Relaxed structures: Ga4As3N

In Ga4As3N, every Ga atom was replaced by Al or Sc. Each began in the structure of Ga4As3N, and the atoms and the lattice relaxed within its symmetry.

Ga4As3N (Pm-3m), relaxed in MS-B86bl (VASP):
{"group": "Pm-3m", "cell": {"a": 5.153}, "sites": [["As", "3d", 0, 0, 0.5], ["Ga", "1a", 0, 0, 0], ["Ga", "3c", 0, 0.5, 0.5], ["N", "1b", 0.5, 0.5, 0.5]]}

Al4As3N (Pm-3m), unstable to distortion according to a learned potential, relaxed in r2SCAN (VASP):
{"group": "Pm-3m", "cell": {"a": 5.032}, "sites": [["Al", "1a", 0, 0, 0], ["Al", "3c", 0, 0.5, 0.5], ["As", "3d", 0, 0, 0.5], ["N", "1b", 0.5, 0.5, 0.5]]}

Al4As3N (Pm-3m), unstable to distortion according to a learned potential, relaxed in PBEsol (Quantum ESPRESSO):
{"group": "Pm-3m", "cell": {"a": 5.038}, "sites": [["Al", "1a", 0, 0, 0], ["Al", "3c", 0, 0.5, 0.5], ["As", "3d", 0, 0, 0.5], ["N", "1b", 0.5, 0.5, 0.5]]}

Al4As3N (Pm-3m), unstable to distortion according to a learned potential, relaxed in MS-B86bl (VASP):
{"group": "Pm-3m", "cell": {"a": 5.058}, "sites": [["Al", "1a", 0, 0, 0], ["Al", "3c", 0, 0.5, 0.5], ["As", "3d", 0, 0, 0.5], ["N", "1b", 0.5, 0.5, 0.5]]}

Sc4As3N (Pm-3m), unstable to distortion according to a learned potential, relaxed in PBEsol (Quantum ESPRESSO):
{"group": "Pm-3m", "cell": {"a": 5.23}, "sites": [["As", "3d", 0, 0, 0.5], ["N", "1b", 0.5, 0.5, 0.5], ["Sc", "1a", 0, 0, 0], ["Sc", "3c", 0, 0.5, 0.5]]}

Sc4As3N (Pm-3m), unstable to distortion according to a learned potential, relaxed in MS-B86bl (VASP):
{"group": "Pm-3m", "cell": {"a": 5.314}, "sites": [["As", "3d", 0, 0, 0.5], ["N", "1b", 0.5, 0.5, 0.5], ["Sc", "1a", 0, 0, 0], ["Sc", "3c", 0, 0.5, 0.5]]}

Al4As3N (Pm-3m), held on the lattice of Ga4As3N, relaxed in r2SCAN (VASP):
{"group": "Pm-3m", "cell": {"a": 5.129}, "sites": [["Al", "1a", 0, 0, 0], ["Al", "3c", 0, 0.5, 0.5], ["As", "3d", 0, 0, 0.5], ["N", "1b", 0.5, 0.5, 0.5]]}

Al4As3N (Pm-3m), held on the lattice of Ga4As3N, relaxed in PBEsol (Quantum ESPRESSO):
{"group": "Pm-3m", "cell": {"a": 5.112}, "sites": [["Al", "1a", 0, 0, 0], ["Al", "3c", 0, 0.5, 0.5], ["As", "3d", 0, 0, 0.5], ["N", "1b", 0.5, 0.5, 0.5]]}

Al4As3N (Pm-3m), held on the lattice of Ga4As3N, relaxed in MS-B86bl (VASP):
{"group": "Pm-3m", "cell": {"a": 5.153}, "sites": [["Al", "1a", 0, 0, 0], ["Al", "3c", 0, 0.5, 0.5], ["As", "3d", 0, 0, 0.5], ["N", "1b", 0.5, 0.5, 0.5]]}
